Computed properties of MoW3Te8 (Cm)

MoW3Te8 was derived from MoTe2 (P21/m) by replacing 75% of the Mo by W in an ordered pattern, then rearranging the Mo and W atoms into a pattern of space group Cm.

The geometry is from r2SCAN+D3(BJ) (our DFT code, 500 eV cutoff) under symmetry constraints. Single-point runs followed with the hybrid HSE06+D3(BJ) (our DFT code). Values from rVV10 (our DFT code) follow a separate relaxation.

Computing times, on virtual CPUs of a shared AMD EPYC server
Method | k-points | One run
r2SCAN+D3(BJ) (our DFT code) | 5×5×5 | 3.2 min on 8 CPUs
r2SCAN+D3(BJ) (VASP) | 5×5×5 | not given
rVV10 (our DFT code) | 5×5×5 | 3.6 min on 4 CPUs
HSE06+D3(BJ) (our DFT code) | 5×5×5 | 7.1 min on 16 CPUs
HSE12s (our DFT code) | 5×5×5 | 6.5 min on 16 CPUs
One run is the wall time to compute the 24-atom cell from scratch, at fixed geometry with those k-points, plus any analysis of its bands, orbitals and charges, which differs between methods.

HSE06+D3(BJ) tends to make a metal's bands too wide and its moments too large, so a GGA is often nearer to measurement. The density of states is a broadened average over interpolated bands, and can be 20% or more from the value at the Fermi level itself.

Property | r2SCAN+D3(BJ) | HSE06+D3(BJ) | rVV10
Formation energy (eV/atom) | −0.158 | n/a | −0.048
Volume per atom (Å³) | 26.03 | n/a | 27.02
Density of states within 0.4 eV of E_F (states/eV per atom) | 0.24 | 0.16 | 0.31

It has no band gap in r2SCAN+D3(BJ), and the states at the Fermi level are mainly Te p and W d. It has none in HSE06+D3(BJ) or HSE12s either.

data_MoW3Te8
_symmetry_space_group_name_H-M 'Cm'
_symmetry_Int_Tables_number 8
_cell_length_a 12.562
_cell_length_b 6.998
_cell_length_c 15.532
_cell_angle_alpha 90
_cell_angle_beta 113.76
_cell_angle_gamma 90
loop_
_atom_site_label
_atom_site_fract_x
_atom_site_fract_y
_atom_site_fract_z
Mo1 0.7818 0 0.4924
W1 0.282 0 0.4925
W2 0.4676 0.2488 0.5074
Mo2 0.2894 0 0.0078
W3 0.7894 0 0.0077
W4 0.4602 0.2512 0.9928
Te1 0.6384 0 0.1021
Te2 0.1388 0 0.1022
Te3 0.1105 0.2497 0.8981
Te4 0.8416 0 0.854
Te5 0.3426 0 0.855
Te6 0.4079 0.2499 0.1458
Te7 0.5372 0 0.398
Te8 0.0368 0 0.3979
Te9 0.2122 0.2502 0.602
Te10 0.4872 0 0.6461
Te11 0.9873 0 0.6451
Te12 0.2627 0.25 0.3543